Relaxed structures: Na3PSe4

Films of Na3PSe4 were cut with (001) or (100) faces. Each has the bulk's composition, and bare surfaces. Indices refer to the conventional cell of the ordered crystal (P-421c). The in-plane lattice was held at the bulk's, and all atoms relaxed.

The (001) surface of Na3PSe4 (P-421c), 11.2 Å film, relaxed in PBE (VASP):
24
Lattice="7.3571 0 0 0 7.3571 0 0 0 23.0126" pbc="T T F"
Se 1.245 1.364 6.416
Se 6.112 5.993 6.416
Na 3.679 0 7.495
P 0 0 7.663
Na 0 3.679 7.918
Na 3.679 3.679 8.017
Se 5.999 1.25 8.986
Se 1.358 6.107 8.986
Se 2.297 2.446 10.232
Se 5.06 4.911 10.232
Na 3.679 0 11.215
Na 0 0 11.506
P 3.679 3.679 11.506
Na 0 3.679 11.797
Se 4.911 2.297 12.78
Se 2.446 5.06 12.78
Se 1.25 1.358 14.027
Se 6.107 5.999 14.027
Na 3.679 3.679 14.996
Na 3.679 0 15.095
P 0 0 15.35
Na 0 3.679 15.518
Se 5.993 1.245 16.597
Se 1.364 6.112 16.597

The (100) surface of Na3PSe4 (P-421c), 11.1 Å film, relaxed in PBE (VASP):
24
Lattice="7.3571 0 0 0 7.4257 0 0 0 23.1637" pbc="T T F"
Se 4.748 1.318 6.461
Se 2.185 6.118 6.62
Na 7.266 0.424 7.787
P 3.598 7.404 7.793
Na 3.591 3.674 7.898
Na 7.345 4.418 8.114
Se 5.008 6.088 8.985
Se 2.398 1.219 9.255
Se 6.212 2.435 10.118
Se 1.463 4.991 10.482
Na 0 0.008 11.582
Na 3.679 3.15 11.582
P 0 3.695 11.582
Na 3.679 6.929 11.582
Se 5.894 4.991 12.681
Se 1.145 2.435 13.046
Se 4.959 1.219 13.908
Se 2.349 6.088 14.179
Na 0.012 4.418 15.05
Na 3.766 3.674 15.266
Na 0.091 0.424 15.377
P 3.76 7.404 15.371
Se 5.172 6.118 16.544
Se 2.609 1.318 16.703
